Relaxed structures: MoP

In MoP, one Mo atom in 18 was replaced by Fe, In or Pb. All runs used one cell of 36 atoms, in which the atoms and the lattice relaxed.

MoP (P3m1), relaxed in r2SCAN+rVV10:
{"group": "P3m1", "cell": {"a": 3.227, "c": 3.18}, "sites": [["Mo", "1a", 0, 0, 0.9999], ["P", "1c", "2/3", "1/3", 0.5001]]}

Fe substituting for Mo in MoP (P3m1), 1 in 18, spin-polarized, relaxed in r2SCAN:
{"group": "R3m", "cell": {"a": 9.687, "c": 19.066}, "sites": [["Fe", "3a", 0, 0, 0.1665], ["Mo", "3a", 0, 0, 0.0004], ["Mo", "3a", 0, 0, 0.3332], ["Mo", "3a", 0, 0, 0.4997], ["Mo", "3a", 0, 0, 0.6663], ["Mo", "3a", 0, 0, 0.8336], ["Mo", "18c", 0.0003, 0.3341, 0.6667], ["Mo", "18c", 0.0006, 0.3335, 0.5], ["P", "9b", 0.2177, 0.1089, 0.2495], ["P", "9b", 0.2183, 0.1092, 0.0838], ["P", "9b", 0.2214, 0.1107, 0.7497], ["P", "9b", 0.2215, 0.443, 0.0839], ["P", "9b", 0.2216, 0.4433, 0.2498], ["P", "9b", 0.2222, 0.4444, 0.5834]]}

Fe substituting for Mo in MoP (P3m1), 1 in 18, spin-polarized, relaxed in PBEsol:
{"group": "R3m", "cell": {"a": 9.591, "c": 19.003}, "sites": [["Fe", "3a", 0, 0, 0.1665], ["Mo", "3a", 0, 0, 0.0005], ["Mo", "3a", 0, 0, 0.3333], ["Mo", "3a", 0, 0, 0.4999], ["Mo", "3a", 0, 0, 0.6663], ["Mo", "3a", 0, 0, 0.8335], ["Mo", "18c", 0.0004, 0.3349, 0.6667], ["Mo", "18c", 0.001, 0.3334, 0.5], ["P", "9b", 0.2158, 0.1079, 0.2485], ["P", "9b", 0.2165, 0.1082, 0.0848], ["P", "9b", 0.2216, 0.4431, 0.25], ["P", "9b", 0.2217, 0.1108, 0.7493], ["P", "9b", 0.2218, 0.4435, 0.0839], ["P", "9b", 0.2219, 0.111, 0.9168]]}

Fe substituting for Mo in MoP (P3m1), 1 in 18, spin-polarized, relaxed in r2SCAN+rVV10:
{"group": "R3m", "cell": {"a": 9.66, "c": 19.052}, "sites": [["Fe", "3a", 0, 0, 0.1665], ["Mo", "3a", 0, 0, 0.0004], ["Mo", "3a", 0, 0, 0.3332], ["Mo", "3a", 0, 0, 0.4997], ["Mo", "3a", 0, 0, 0.6663], ["Mo", "3a", 0, 0, 0.8336], ["Mo", "18c", 0.0003, 0.3341, 0.6667], ["Mo", "18c", 0.0006, 0.3335, 0.5], ["P", "9b", 0.2175, 0.1088, 0.2494], ["P", "9b", 0.2181, 0.1091, 0.0839], ["P", "9b", 0.2215, 0.1107, 0.7497], ["P", "9b", 0.2215, 0.4431, 0.0839], ["P", "9b", 0.2216, 0.4433, 0.2498], ["P", "9b", 0.2222, 0.4444, 0.5834]]}

Fe substituting for Mo in MoP (P3m1), 1 in 18, spin-polarized, relaxed in HSE06:
{"group": "R3m", "cell": {"a": 9.597, "c": 19.027}, "sites": [["Fe", "3a", 0, 0, 0.1666], ["Mo", "3a", 0, 0, 0.0004], ["Mo", "3a", 0, 0, 0.3332], ["Mo", "3a", 0, 0, 0.4996], ["Mo", "3a", 0, 0, 0.6663], ["Mo", "3a", 0, 0, 0.8338], ["Mo", "18c", 0, 0.3333, 0.6666], ["Mo", "18c", 0.0003, 0.3335, 0.5], ["P", "9b", 0.219, 0.1095, 0.2503], ["P", "9b", 0.22, 0.11, 0.0827], ["P", "9b", 0.2211, 0.1105, 0.7499], ["P", "9b", 0.2213, 0.4426, 0.084], ["P", "9b", 0.2217, 0.4433, 0.2496], ["P", "9b", 0.2221, 0.4441, 0.5835]]}

In substituting for Mo in MoP (P3m1), 1 in 18, relaxed in r2SCAN:
{"group": "R3m", "cell": {"a": 9.797, "c": 19.125}, "sites": [["In", "3a", 0, 0, 0.1666], ["Mo", "3a", 0, 0, 0.0011], ["Mo", "3a", 0, 0, 0.3326], ["Mo", "3a", 0, 0, 0.499], ["Mo", "3a", 0, 0, 0.6662], ["Mo", "3a", 0, 0, 0.8346], ["Mo", "18c", 0.0021, 0.3335, 0.5], ["Mo", "18c", 0.0045, 0.3365, 0.3332], ["P", "9b", 0.2162, 0.4325, 0.7454], ["P", "9b", 0.2166, 0.4332, 0.9213], ["P", "9b", 0.2193, 0.1097, 0.7508], ["P", "9b", 0.2209, 0.1105, 0.5818], ["P", "9b", 0.2216, 0.4432, 0.0835], ["P", "9b", 0.2221, 0.4441, 0.5841]]}

In substituting for Mo in MoP (P3m1), 1 in 18, relaxed in PBEsol:
{"group": "R3m", "cell": {"a": 9.704, "c": 19.09}, "sites": [["In", "3a", 0, 0, 0.1666], ["Mo", "3a", 0, 0, 0.0009], ["Mo", "3a", 0, 0, 0.3327], ["Mo", "3a", 0, 0, 0.499], ["Mo", "3a", 0, 0, 0.6662], ["Mo", "3a", 0, 0, 0.8346], ["Mo", "18c", 0.0022, 0.3335, 0.5], ["Mo", "18c", 0.0045, 0.3364, 0.3332], ["P", "9b", 0.2163, 0.4327, 0.7457], ["P", "9b", 0.2167, 0.4334, 0.921], ["P", "9b", 0.2193, 0.1096, 0.7507], ["P", "9b", 0.2209, 0.1105, 0.5819], ["P", "9b", 0.2216, 0.4433, 0.0834], ["P", "9b", 0.2221, 0.4442, 0.5842]]}

In substituting for Mo in MoP (P3m1), 1 in 18, relaxed in r2SCAN+rVV10:
{"group": "R3m", "cell": {"a": 9.769, "c": 19.115}, "sites": [["In", "3a", 0, 0, 0.1666], ["Mo", "3a", 0, 0, 0.0011], ["Mo", "3a", 0, 0, 0.3326], ["Mo", "3a", 0, 0, 0.499], ["Mo", "3a", 0, 0, 0.6662], ["Mo", "3a", 0, 0, 0.8346], ["Mo", "18c", 0.002, 0.3335, 0.5], ["Mo", "18c", 0.0045, 0.3365, 0.3332], ["P", "9b", 0.2163, 0.4326, 0.7455], ["P", "9b", 0.2167, 0.4334, 0.9212], ["P", "9b", 0.2193, 0.1097, 0.7508], ["P", "9b", 0.2209, 0.1105, 0.5818], ["P", "9b", 0.2216, 0.4432, 0.0835], ["P", "9b", 0.2221, 0.4441, 0.5841]]}

In substituting for Mo in MoP (P3m1), 1 in 18, relaxed in HSE06:
{"group": "R3m", "cell": {"a": 9.701, "c": 19.057}, "sites": [["In", "3a", 0, 0, 0.1663], ["Mo", "3a", 0, 0, 0.0014], ["Mo", "3a", 0, 0, 0.3324], ["Mo", "3a", 0, 0, 0.499], ["Mo", "3a", 0, 0, 0.6662], ["Mo", "3a", 0, 0, 0.8348], ["Mo", "18c", 0.002, 0.3337, 0.5], ["Mo", "18c", 0.0049, 0.3366, 0.3332], ["P", "9b", 0.2158, 0.4317, 0.7452], ["P", "9b", 0.2165, 0.4331, 0.9214], ["P", "9b", 0.2189, 0.1095, 0.7509], ["P", "9b", 0.221, 0.1105, 0.5815], ["P", "9b", 0.2215, 0.443, 0.0837], ["P", "9b", 0.222, 0.444, 0.5844]]}

Pb substituting for Mo in MoP (P3m1), 1 in 18, relaxed in r2SCAN:
{"group": "R3m", "cell": {"a": 9.835, "c": 19.233}, "sites": [["Mo", "3a", 0, 0, 0.335], ["Mo", "3a", 0, 0, 0.499], ["Mo", "3a", 0, 0, 0.6658], ["Mo", "3a", 0, 0, 0.8347], ["Mo", "3a", 0, 0, 0.9991], ["Mo", "18c", 0.0052, 0.3338, 0.4999], ["Mo", "18c", 0.0064, 0.3384, 0.3331], ["P", "9b", 0.2145, 0.4289, 0.7439], ["P", "9b", 0.2147, 0.4293, 0.9235], ["P", "9b", 0.2183, 0.1092, 0.7507], ["P", "9b", 0.2207, 0.1103, 0.581], ["P", "9b", 0.2213, 0.4426, 0.0837], ["P", "9b", 0.2219, 0.4439, 0.5844], ["Pb", "3a", 0, 0, 0.1672]]}

Pb substituting for Mo in MoP (P3m1), 1 in 18, relaxed in PBEsol:
{"group": "R3m", "cell": {"a": 9.741, "c": 19.181}, "sites": [["Mo", "3a", 0, 0, 0.3345], ["Mo", "3a", 0, 0, 0.4989], ["Mo", "3a", 0, 0, 0.6658], ["Mo", "3a", 0, 0, 0.8347], ["Mo", "3a", 0, 0, 0.9995], ["Mo", "18c", 0.0053, 0.3339, 0.4999], ["Mo", "18c", 0.0063, 0.3381, 0.3331], ["P", "9b", 0.2145, 0.429, 0.7444], ["P", "9b", 0.2146, 0.4292, 0.9228], ["P", "9b", 0.2182, 0.1091, 0.7506], ["P", "9b", 0.2207, 0.1104, 0.5811], ["P", "9b", 0.2213, 0.4426, 0.0834], ["P", "9b", 0.222, 0.444, 0.5846], ["Pb", "3a", 0, 0, 0.1672]]}

Pb substituting for Mo in MoP (P3m1), 1 in 18, relaxed in r2SCAN+rVV10:
{"group": "R3m", "cell": {"a": 9.806, "c": 19.217}, "sites": [["Mo", "3a", 0, 0, 0.3348], ["Mo", "3a", 0, 0, 0.499], ["Mo", "3a", 0, 0, 0.6658], ["Mo", "3a", 0, 0, 0.8347], ["Mo", "3a", 0, 0, 0.9993], ["Mo", "18c", 0.0052, 0.3338, 0.4999], ["Mo", "18c", 0.0064, 0.3383, 0.3331], ["P", "9b", 0.2145, 0.4291, 0.744], ["P", "9b", 0.2147, 0.4294, 0.9233], ["P", "9b", 0.2183, 0.1091, 0.7507], ["P", "9b", 0.2207, 0.1104, 0.581], ["P", "9b", 0.2213, 0.4426, 0.0836], ["P", "9b", 0.222, 0.4439, 0.5844], ["Pb", "3a", 0, 0, 0.1672]]}

Pb substituting for Mo in MoP (P3m1), 1 in 18, relaxed in HSE06:
{"group": "R3m", "cell": {"a": 9.735, "c": 19.168}, "sites": [["Mo", "3a", 0, 0, 0.3347], ["Mo", "3a", 0, 0, 0.499], ["Mo", "3a", 0, 0, 0.6658], ["Mo", "3a", 0, 0, 0.8348], ["Mo", "3a", 0, 0, 0.9996], ["Mo", "18c", 0.0053, 0.3339, 0.4999], ["Mo", "18c", 0.0067, 0.3385, 0.3331], ["P", "9b", 0.2141, 0.4282, 0.744], ["P", "9b", 0.2147, 0.4293, 0.9233], ["P", "9b", 0.218, 0.109, 0.7507], ["P", "9b", 0.2207, 0.1103, 0.5807], ["P", "9b", 0.2212, 0.4424, 0.0836], ["P", "9b", 0.222, 0.4439, 0.5847], ["Pb", "3a", 0, 0, 0.167]]}
